Computed properties of RuPt2Rh3Al6 (P-3m1)

This crystal was derived from RuIr2Rh3Al6 (P-3m1; itself made from IrRhAl2 by substitution) by replacing Ir by Pt.

Structure relaxed by r2SCAN in the program VASP. Relaxed separately: the machine-learned potential SevenNet-0.

Computing times, on virtual CPUs of a shared Intel Xeon server
Method | k-points | One run
r2SCAN (VASP) | 8×8×3 | not given
r2SCAN (GPAW) | 8×8×3 | 8.5 min on 8 CPUs
SCAN (VASP) | 8×8×3 | not given
SevenNet-0 | n/a | under 1 s on 1 CPU
One run is the wall time to compute the 12-atom cell from scratch, at fixed geometry with those k-points, plus any analysis of its bands, orbitals and charges, which differs between methods.

A machine-learned potential finds that this structure, once disturbed, distorts and gains at least 5 meV per atom. The density of states is a broadened average over interpolated bands, and can be 20% or more from the value at the Fermi level itself.

Property | Method and value
Formation energy (eV/atom) | r2SCAN gives −1.059, SevenNet-0 gives −1.034
Volume per atom (Å³) | r2SCAN gives 13.55, SevenNet-0 gives 13.86
Bulk modulus (GPa) | SevenNet-0 gives 197
Density of states within 0.4 eV of E_F (states/eV per atom) | r2SCAN gives 0.42

It has no band gap in r2SCAN, and the states at the Fermi level are mainly Rh d and Pt d.

At 0 K, SevenNet-0 finds no imaginary vibration in a supercell of 48 atoms.

The crystal is trigonal (P-3m1). Its primitive cell in extended XYZ format, in Å:
12
Lattice="4.2474 0 0 -2.1237 3.6784 0 0 0 10.4055" pbc="T T T"
Al 0 2.452 9.537
Al 2.124 1.226 0.868
Al 0 0 2.662
Al 0 2.452 4.386
Al 2.124 1.226 6.019
Al 0 0 7.744
Ru 0 0 5.203
Rh 0 0 0
Rh 2.124 1.226 3.455
Rh 0 2.452 6.95
Pt 2.124 1.226 8.662
Pt 0 2.452 1.743